Al5Ga7C3 (P1)

This crystal was built from Ga4C (R-3m; itself made from B4C by substitution) by replacing 41.7% of the Ga by Al in an ordered pattern.

How was it computed?
PBE: plane-wave DFT (GPAW), gave the structure
SevenNet-l3i5: machine-learned potential, relaxed for itself
r2SCAN: meta-GGA DFT (VASP), at the PBE geometry

Computing times, on virtual CPUs of a shared server
Method | k-points | One run
PBE (GPAW) | 5×5×5 | 3.1 min on 6 CPUs
r2SCAN (VASP) | 5×5×5 | not given
SevenNet-l3i5 | n/a | under 1 s on 1 CPU
One run is the wall time to compute the 15-atom cell from scratch, at fixed geometry with those k-points, plus any analysis of its bands, orbitals and charges, which differs between methods.

The density of states is a broadened average over interpolated bands, and can be 20% or more from the value at the Fermi level itself. The formation energy's elemental references include diamond-cubic C.

Where are the atoms?
The crystal is triclinic (P1). Its primitive cell in extended XYZ format, in Å:
15
Lattice="3.8246 2.2077 5.886 -3.8156 2.1913 5.8861 -0.0097 -4.3929 5.8836" pbc="T T T"
C 0.04 -0.029 10.166
C 0.004 -0.051 7.494
C 0.011 -0.019 8.83
Ga -1.635 -0.867 11.262
Ga 0.017 1.839 11.249
Ga 1.569 0.967 6.38
Ga -1.588 0.925 6.418
Ga -0.005 -2.838 3.994
Ga -2.49 -1.439 13.686
Ga 2.449 -1.419 13.653
Al 1.59 -0.861 11.217
Al -0.033 -1.813 6.446
Al 2.497 1.421 3.962
Al -2.414 1.414 3.987
Al -0.016 2.818 13.674

What does the calculation predict?
Property | Method and value
Formation energy (eV/atom) | PBE gives 0.302, SevenNet-l3i5 gives 0.218
Volume per atom (Å³) | PBE gives 19.76, SevenNet-l3i5 gives 19.47
Bulk modulus (GPa) | SevenNet-l3i5 gives 54
Density of states within 0.4 eV of E_F (states/eV per atom) | PBE gives 0.26, r2SCAN gives 0.22

It has no band gap in PBE.

What is known of its stability?
At 0 K, SevenNet-l3i5 finds no imaginary vibration at the zone centre. In PBE it is unstable against its elements.